Relaxed structures: Li2PdO2

One point defect at a time was put into Li2PdO2: Pd vacancy; O interstitial. The perfect cell has 45 atoms. Its lattice was held, and the atoms relaxed.

A neutral Pd vacancy in Li2PdO2 (Immm), 45-atom cell, spin-polarized, relaxed in PBE:
{"group": "Immm", "cell": {"a": 9.077, "b": 9.265, "c": 11.374}, "sites": [["Li", "4g", 0, 0.2683, 0], ["Li", "8l", 0, 0.3022, 0.3324], ["Li", "8n", 0.1642, 0.1975, 0.5], ["Li", "16o", 0.1703, 0.1975, 0.1636], ["O", "4h", 0, 0.3519, 0.5], ["O", "8l", 0, 0.3499, 0.1642], ["O", "8n", 0.183, 0.1575, 0], ["O", "16o", 0.1659, 0.1485, 0.3306], ["Pd", "4e", 0.173, 0.5, 0.5], ["Pd", "4i", 0, 0, 0.3313], ["Pd", "8m", 0.1663, 0.5, 0.1658]]}

A neutral O interstitial in Li2PdO2 (Immm), 45-atom cell, relaxed in PBE:
{"group": "Immm", "cell": {"a": 9.077, "b": 9.265, "c": 11.374}, "sites": [["Li", "4h", 0, 0.1994, 0.5], ["Li", "8l", 0, 0.1957, 0.1677], ["Li", "8n", 0.144, 0.3329, 0], ["Li", "16o", 0.1721, 0.2956, 0.3388], ["O", "2d", 0, 0.5, 0], ["O", "4g", 0, 0.1519, 0], ["O", "8l", 0, 0.1488, 0.335], ["O", "8n", 0.1669, 0.35, 0.5], ["O", "16o", 0.1659, 0.351, 0.1765], ["Pd", "2b", 0, 0.5, 0.5], ["Pd", "4e", 0.1663, 0, 0], ["Pd", "4j", 0, 0.5, 0.1844], ["Pd", "8m", 0.1668, 0, 0.3295]]}
